Relaxed structures: Hf3Zr2N5

The amount of Cl in Hf3Zr2N5 was varied, by putting it in place of one N atom (site 1 of 3) in cells of 30 and 10 atoms. In each cell the atoms and the lattice relaxed.

Cl substituting for N (site 1 of 3) in Hf3Zr2N5 (R-3m), 6.67% Cl, relaxed in PBEsol (VASP):
30
Lattice="0.0006 -5.5843 -0.0003 -4.8364 -2.7916 0.0003 1.6135 -0.9316 -13.2185" pbc="T T T"
Hf -1.611 -6.734 -13.071
Hf 1.423 -6.406 -13.075
Hf 0.191 -3.614 -13.071
N -3.156 -5.544 -11.893
N -0.063 -5.547 -11.892
N -1.612 -2.87 -11.893
Zr -1.61 -4.655 -10.56
Zr -3.222 -7.445 -10.5
Zr 0.001 -1.863 -10.5
N -1.611 -6.508 -9.158
N -3.216 -3.727 -9.157
N -0.005 -3.727 -9.158
Hf -3.227 -5.587 -7.935
Hf 0.005 -5.587 -7.937
Hf -1.611 -2.787 -7.935
N -3.223 -7.451 -6.638
N -1.616 -4.651 -6.641
N 0.006 -1.859 -6.638
Hf -1.611 -6.515 -5.348
Hf -3.224 -3.722 -5.298
Hf 0.001 -3.723 -5.348
N 0.044 -5.609 -4.105
N -3.222 -5.531 -4.103
N -1.657 -2.82 -4.103
Zr -3.224 -7.258 -2.785
Zr -1.446 -4.749 -2.781
Zr -0.163 -1.955 -2.785
N -1.612 -6.516 -1.257
Cl -3.224 -3.723 -1.282
N 0.001 -3.721 -1.257

Cl substituting for N (site 1 of 3) in Hf3Zr2N5 (R-3m), 20% Cl, relaxed in PBEsol (VASP):
10
Lattice="-3.1836 0 0 1.5918 -2.7571 0 1.5918 0.919 14.6434" pbc="T T T"
Hf 0 0 0.696
N 0 -1.838 1.875
Zr -1.592 -0.919 3.219
N 0 0 4.602
Hf 0 -1.838 5.855
N -1.592 -0.919 7.169
Hf 0 0 8.494
N 0 -1.838 9.719
Zr 1.592 -0.919 11.042
Cl 0 0 13.225
